Monoclinic RbLiMn3O6 from first principles

This crystal was derived from NaLiMn3O6 (C2; itself made from Li2Mn3O6 by substitution) by replacing Na by Rb.

Method
The geometry is from PBEsol (VASP, 520 eV cutoff) under symmetry constraints. Single-point runs followed with local-orbital PBE+U (SIESTA; U = 3.5 eV on Mn 3d). Values from the machine-learned potential SevenNet-0+D3(BJ) follow a separate relaxation.

Computing times, on virtual CPUs of a shared server
Method | k-points | One run
PBEsol (VASP) | 6×6×5 | not given
PBE+U (SIESTA) | 6×6×5 | 2.4 min on 4 CPUs
r2SCAN+rVV10 (VASP) | 6×6×5 | not given
SevenNet-0+D3(BJ) | n/a | under 1 s on 1 CPU
One run is the wall time to compute the 11-atom cell from scratch, at fixed geometry with those k-points, plus any analysis of its bands, orbitals and charges, which differs between methods.

A machine-learned potential finds that this structure, once disturbed, distorts and gains at least 60 meV per atom. The formation energy's elemental references include antiferromagnetic fcc Mn. Bulk RbLiMn3O6 was computed with one antiparallel order, which can lower its symmetry. At its relaxed geometry under PBEsol, the parallel order ends about 50 meV per magnetic atom higher, and no other order was tried.

Properties
Band gap (eV): PBEsol gives 0.00, PBE+U gives 0.30
Formation energy (eV/atom): PBEsol gives −1.704
Spin moment per atom (μB): PBEsol gives 0.45, PBE+U gives 0.45
Volume per atom (Å³): PBEsol gives 12.20, SevenNet-0+D3(BJ) gives 12.74

It has no band gap in PBEsol.

Stability
At 0 K, SevenNet-0+D3(BJ) finds it unstable, with imaginary vibration at the zone centre (down to 150i cm⁻¹).

Structure
{"space_group": "C2 (No. 5)", "abc_angstrom": [5.386, 8.485, 6.075], "angles": [90, 104.91, 90], "sites": [["Li", "2b", 0, 0.6798, 0.5], ["O", "4c", 0.2183, 0.0022, 0.1585], ["O", "4c", 0.2053, 0.3314, 0.1603], ["O", "4c", 0.1607, 0.663, 0.1964], ["Rb", "2b", 0, 0.332, 0.5], ["Mn", "2a", 0, 0.5004, 0], ["Mn", "2a", 0, 0.829, 0], ["Mn", "2a", 0, 0.1656, 0]]}